Trigonal Ge2WCrTe6 from first principles

The starting structure is that of GeCrTe3 (R-3), with half of the Cr replaced by W in one ordered arrangement.

How was it computed?
We optimised the atoms and lattice with plane-wave PBE+D3(BJ) in GPAW, keeping the symmetry. We then ran LDA (VASP) on the result.

Computing times, on virtual CPUs of a shared server
Method | k-points | One run
PBE+D3(BJ) (GPAW) | 6×6×6 | 8.6 min on 8 CPUs
LDA (VASP) | 6×6×6 | not given
One run is the wall time to compute the 10-atom cell from scratch, at fixed geometry with those k-points, plus any analysis of its bands, orbitals and charges, which differs between methods.

The density of states is a broadened average over interpolated bands, and can be 20% or more from the value at the Fermi level itself. The spins were started parallel, and another order may lie lower.

Where are the atoms?
The crystal is trigonal (R3). Its primitive cell in POSCAR format:
Ge2WCrTe6
1.0
3.4496 1.9917 6.3641
-3.4496 1.9917 6.3641
0 -3.9833 6.3641
Cr Ge Te W
1 2 6 1
Direct
0.6659 0.6659 0.6659
0.9354 0.9354 0.9354
0.0622 0.0622 0.0622
0.4638 0.7189 0.0839
0.0839 0.4638 0.7189
0.7189 0.0839 0.4638
0.5371 0.2864 0.9113
0.9113 0.5371 0.2864
0.2864 0.9113 0.5371
0.3351 0.3351 0.3351

What does the calculation predict?
Property | PBE+D3(BJ) | LDA
Formation energy (eV/atom) | 0.009 | n/a
Spin moment per atom (μB) | 0.48 | 0.45
Volume per atom (Å³) | 26.23 | n/a
Density of states at E_F (states/eV per atom) | 0.36 | 0.50

It has no band gap in PBE+D3(BJ), and the states at the Fermi level are mainly W d and Te p. In VASP, PBE+D3(BJ) converged to another spin state. Local-orbital vdW-DF-cx in the program SIESTA disagrees on the density of states at E_F, giving 0.75 states/eV per atom.